Relaxed structures: GeSSe

In GeSSe, every Ge atom was replaced by Si, Zr or Sn. Each began in the structure of GeSSe, and the atoms and the lattice relaxed within its symmetry.

GeSSe (P3m1), relaxed in LDA (VASP):
{"group": "P3m1", "cell": {"a": 3.467, "c": 5.811}, "sites": [["Ge", "1c", "2/3", "1/3", 0.0089], ["S", "1a", 0, 0, 0.2455], ["Se", "1b", "1/3", "2/3", 0.7456]]}

GeSSe (P3m1), relaxed in r2SCAN+D3(BJ)-ATM (our DFT code):
{"group": "P3m1", "cell": {"a": 3.506, "c": 6.06}, "sites": [["Ge", "1c", "2/3", "1/3", 0.0073], ["S", "1a", 0, 0, 0.2328], ["Se", "1b", "1/3", "2/3", 0.7599]]}

SiSSe (P3m1), relaxed in PBE+D3(BJ) (GPAW):
{"group": "P3m1", "cell": {"a": 3.375, "c": 5.874}, "sites": [["S", "1a", 0, 0, 0.2308], ["Se", "1b", "1/3", "2/3", 0.7608], ["Si", "1c", "2/3", "1/3", 0.0084]]}

SiSSe (P3m1), relaxed in LDA (VASP):
{"group": "P3m1", "cell": {"a": 3.356, "c": 5.873}, "sites": [["S", "1a", 0, 0, 0.2297], ["Se", "1b", "1/3", "2/3", 0.7619], ["Si", "1c", "2/3", "1/3", 0.0084]]}

ZrSSe (P3m1), relaxed in PBE+D3(BJ) (GPAW):
{"group": "P3m1", "cell": {"a": 3.68, "c": 5.868}, "sites": [["S", "1a", 0, 0, 0.2533], ["Se", "1b", "1/3", "2/3", 0.7331], ["Zr", "1c", "2/3", "1/3", 0.0136]]}

ZrSSe (P3m1), relaxed in LDA (VASP):
{"group": "P3m1", "cell": {"a": 3.65, "c": 5.821}, "sites": [["S", "1a", 0, 0, 0.254], ["Se", "1b", "1/3", "2/3", 0.7326], ["Zr", "1c", "2/3", "1/3", 0.0134]]}

SnSSe (P3m1), relaxed in LDA (VASP):
{"group": "P3m1", "cell": {"a": 3.72, "c": 5.801}, "sites": [["S", "1a", 0, 0, 0.2587], ["Se", "1b", "1/3", "2/3", 0.7331], ["Sn", "1c", "2/3", "1/3", 0.0081]]}

SnSSe (P3m1), relaxed in r2SCAN+D3(BJ)-ATM (our DFT code):
{"group": "P3m1", "cell": {"a": 3.745, "c": 6.14}, "sites": [["S", "1a", 0, 0, 0.2433], ["Se", "1b", "1/3", "2/3", 0.7489], ["Sn", "1c", "2/3", "1/3", 0.0078]]}

SnSSe (P3m1), held on the lattice of GeSSe, relaxed in PBE+D3(BJ) (GPAW):
{"group": "P3m1", "cell": {"a": 3.51, "c": 5.838}, "sites": [["S", "1a", 0, 0, 0.2702], ["Se", "1b", "1/3", "2/3", 0.7215], ["Sn", "1c", "2/3", "1/3", 0.0083]]}

SnSSe (P3m1), held on the lattice of GeSSe, relaxed in LDA (VASP):
{"group": "P3m1", "cell": {"a": 3.467, "c": 5.81}, "sites": [["S", "1a", 0, 0, 0.2715], ["Se", "1b", "1/3", "2/3", 0.7202], ["Sn", "1c", "2/3", "1/3", 0.0083]]}
